Relaxed structures: NbWAsP3

Biaxial strain was applied to NbWAsP3 in the (001) plane. Positive strain is tensile. Indices refer to the conventional cell of the ordered crystal (Cm). The atoms and the rest of the lattice relaxed, so that the only stress is the imposed one.

NbWAsP3 (Cm), relaxed in rev-vdW-DF2 (CP2K):
{"group": "Cm", "cell": {"a": 8.914, "b": 3.286, "c": 7.592, "beta": 119.62}, "sites": [["As", "2a", 0.3996, 0, 0.1022], ["Nb", "2a", 0.1606, 0, 0.2048], ["P", "2a", 0.0919, 0.5, 0.8906], ["P", "2a", 0.141, 0, 0.5324], ["P", "2a", 0.3674, 0.5, 0.4794], ["W", "2a", 0.3396, 0.5, 0.7906]]}

NbWAsP3 (Cm), -1.2% biaxial strain in the (001) plane, relaxed in PBEsol (VASP):
{"group": "Cm", "cell": {"a": 8.685, "b": 3.183, "c": 7.582, "beta": 118.89}, "sites": [["As", "2a", 0.397, 0, 0.1004], ["Nb", "2a", 0.1598, 0, 0.2059], ["P", "2a", 0.0947, 0.5, 0.8922], ["P", "2a", 0.1416, 0, 0.5304], ["P", "2a", 0.3661, 0.5, 0.4801], ["W", "2a", 0.3408, 0.5, 0.791]]}

NbWAsP3 (Cm), -1.2% biaxial strain in the (001) plane, relaxed in rev-vdW-DF2 (CP2K):
{"group": "Cm", "cell": {"a": 8.807, "b": 3.246, "c": 7.627, "beta": 119.13}, "sites": [["As", "2a", 0.3984, 0, 0.101], ["Nb", "2a", 0.1603, 0, 0.2057], ["P", "2a", 0.0926, 0.5, 0.8905], ["P", "2a", 0.1414, 0, 0.5322], ["P", "2a", 0.3671, 0.5, 0.48], ["W", "2a", 0.3402, 0.5, 0.7906]]}

NbWAsP3 (Cm), +1.2% biaxial strain in the (001) plane, relaxed in PBEsol (VASP):
{"group": "Cm", "cell": {"a": 8.896, "b": 3.26, "c": 7.509, "beta": 119.88}, "sites": [["As", "2a", 0.3998, 0, 0.1032], ["Nb", "2a", 0.1607, 0, 0.2041], ["P", "2a", 0.0929, 0.5, 0.8917], ["P", "2a", 0.1405, 0, 0.5308], ["P", "2a", 0.3668, 0.5, 0.4791], ["W", "2a", 0.3392, 0.5, 0.7912]]}

NbWAsP3 (Cm), +1.2% biaxial strain in the (001) plane, relaxed in rev-vdW-DF2 (CP2K):
{"group": "Cm", "cell": {"a": 9.021, "b": 3.325, "c": 7.553, "beta": 120.12}, "sites": [["As", "2a", 0.4007, 0, 0.103], ["Nb", "2a", 0.1609, 0, 0.2038], ["P", "2a", 0.0915, 0.5, 0.891], ["P", "2a", 0.1404, 0, 0.5328], ["P", "2a", 0.3677, 0.5, 0.4788], ["W", "2a", 0.3388, 0.5, 0.7906]]}

NbWAsP3 (Cm), +2.4% biaxial strain in the (001) plane, relaxed in PBEsol (VASP):
{"group": "Cm", "cell": {"a": 9.002, "b": 3.299, "c": 7.465, "beta": 120.39}, "sites": [["As", "2a", 0.4009, 0, 0.1041], ["Nb", "2a", 0.1614, 0, 0.2031], ["P", "2a", 0.0926, 0.5, 0.892], ["P", "2a", 0.1397, 0, 0.5311], ["P", "2a", 0.3674, 0.5, 0.4786], ["W", "2a", 0.338, 0.5, 0.7912]]}

NbWAsP3 (Cm), +2.4% biaxial strain in the (001) plane, relaxed in rev-vdW-DF2 (CP2K):
{"group": "Cm", "cell": {"a": 9.128, "b": 3.365, "c": 7.508, "beta": 120.6}, "sites": [["As", "2a", 0.4015, 0, 0.1034], ["Nb", "2a", 0.1612, 0, 0.2027], ["P", "2a", 0.0915, 0.5, 0.8918], ["P", "2a", 0.1397, 0, 0.5334], ["P", "2a", 0.3682, 0.5, 0.4782], ["W", "2a", 0.3379, 0.5, 0.7905]]}

NbWAsP3 (Cm), +2.4% biaxial strain in the (001) plane, other dimensions held, relaxed in PBEsol (VASP):
{"group": "Cm", "cell": {"a": 9.002, "b": 3.299, "c": 7.59, "beta": 119.97}, "sites": [["As", "2a", 0.3996, 0, 0.1012], ["Nb", "2a", 0.1607, 0, 0.2042], ["P", "2a", 0.0923, 0.5, 0.893], ["P", "2a", 0.1414, 0, 0.5316], ["P", "2a", 0.3665, 0.5, 0.4791], ["W", "2a", 0.3395, 0.5, 0.7909]]}

NbWAsP3 (Cm), +2.4% biaxial strain in the (001) plane, other dimensions held, relaxed in rev-vdW-DF2 (CP2K):
{"group": "Cm", "cell": {"a": 9.128, "b": 3.365, "c": 7.638, "beta": 120.22}, "sites": [["As", "2a", 0.4004, 0, 0.101], ["Nb", "2a", 0.1608, 0, 0.2038], ["P", "2a", 0.091, 0.5, 0.8924], ["P", "2a", 0.1413, 0, 0.5337], ["P", "2a", 0.3673, 0.5, 0.4788], ["W", "2a", 0.3392, 0.5, 0.7903]]}
